Tetragonal CoGaSn from first principles

CoGaSn was built from CuInSn (Fmm2; itself made from In by substitution) by replacing In by Ga, then replacing Cu by Co.

VASP relaxed the cell in PBEsol, with PBE PAW potentials (Co, Ga_d, Sn_d), a 500 eV cutoff, Gaussian smearing of 0.1 eV. A copy was also relaxed with the machine-learned potential PET-OMat-S.

Computing times, on virtual CPUs of a shared server
Method | k-points | One run
PBEsol (VASP) | 12×12×12 | 3.2 min on 1 CPU
PET-OMat-S | n/a | under 1 s on 1 CPU
One run is the wall time to compute the 3-atom cell from scratch, at fixed geometry with those k-points, plus any analysis of its bands, orbitals and charges, which differs between methods.

A machine-learned potential finds that this structure, once disturbed, distorts and gains at least 167 meV per atom. The density of states is a broadened average over interpolated bands, and can be 20% or more from the value at the Fermi level itself. The Fermi velocity is from interpolated bands, which at times puts it 10 to 20% too low. The spins were started parallel, and another order may lie lower.

Formation energy (eV/atom): PBEsol gives 0.040, PET-OMat-S gives 0.078
Spin moment per atom (μB): PBEsol gives 0.14
Volume per atom (Å³): PBEsol gives 16.80, PET-OMat-S gives 18.02
Density of states at E_F (states/eV per atom): PBEsol gives 0.71
Mean Fermi velocity (10⁵ m/s): PBEsol gives 3.9

It has no band gap in PBEsol, and the states at the Fermi level are mainly Co d.

At 0 K, PET-OMat-S finds it unstable against strain. In PBEsol it is unstable against its elements.

data_CoGaSn
_symmetry_space_group_name_H-M 'I4mm'
_symmetry_Int_Tables_number 107
_cell_length_a 2.93
_cell_length_b 2.93
_cell_length_c 11.744
_cell_angle_alpha 90
_cell_angle_beta 90
_cell_angle_gamma 90
loop_
_atom_site_label
_atom_site_fract_x
_atom_site_fract_y
_atom_site_fract_z
Co1 0 0 0.3192
Ga1 0 0 0.7086
Sn1 0 0 0.9722